CaRuNiSi2 (I-4m2)

The starting structure is a calculated one from the Open Quantum Materials Database.

We optimised the atoms and lattice with plane-wave r2SCAN in our DFT code, keeping the symmetry. We then ran the hybrid HSE06 (our DFT code) on the result. For comparison we relaxed it with PBEsol (our DFT code) and the machine-learned potential MACE-MPA-0.

Computing times, on virtual CPUs of a shared AMD EPYC server
Method | k-points | One run
r2SCAN (our DFT code) | 10×10×10 | 62 s on 1 CPU
r2SCAN (VASP) | 10×10×10 | not given
PBEsol (our DFT code) | 10×10×10 | 48 s on 1 CPU
r2SCAN (our DFT code, second run) | 10×10×10 | 40 s on 1 CPU
HSE06 (our DFT code) | 10×10×10 | 3.2 min on 8 CPUs
MACE-MPA-0 | n/a | under 1 s on 1 CPU
One run is the wall time to compute the 5-atom cell from scratch, at fixed geometry with those k-points, plus any analysis of its bands, orbitals and charges, which differs between methods.

The properties listed below are for a state with no moment on Ni. HSE06 tends to make a metal's bands too wide and its moments too large, so a GGA is often nearer to measurement. The density of states is a broadened average over interpolated bands, and can be 20% or more from the value at the Fermi level itself.

The crystal is tetragonal (I-4m2). Its primitive cell in JSON:
{"lattice_angstrom": [[0.0, -3.9735, 0.0], [-3.9735, 0.0, 0.0], [1.9867, -1.9867, -5.0374]], "species": ["Si", "Si", "Ca", "Ni", "Ru"], "fractional": [[0.3719, 0.6281, 0.2561], [0.6281, 0.3719, 0.7439], [0.0, 0.0, 0.0], [0.25, 0.25, 0.5], [0.75, 0.75, 0.5]]}

Property | r2SCAN | HSE06 | PBEsol | MACE-MPA-0
Formation energy (eV/atom) | −0.733 | n/a | −0.726 | −0.700
Volume per atom (Å³) | 15.91 | n/a | 15.63 | 16.28
Bulk modulus (GPa) | n/a | n/a | 128 | 108
Density of states at E_F (states/eV per atom) | 0.34 | 0.25 | 0.37 | n/a
Shear modulus (GPa) | n/a | n/a | 80 | 56
Debye temperature from elasticity (K) | n/a | n/a | 505 | 430
Highest phonon at Γ (cm⁻¹) | n/a | n/a | 410 | 326

It has no band gap in r2SCAN. It has none in HSE06 either.

At 0 K, PBEsol finds no imaginary vibration at the zone centre.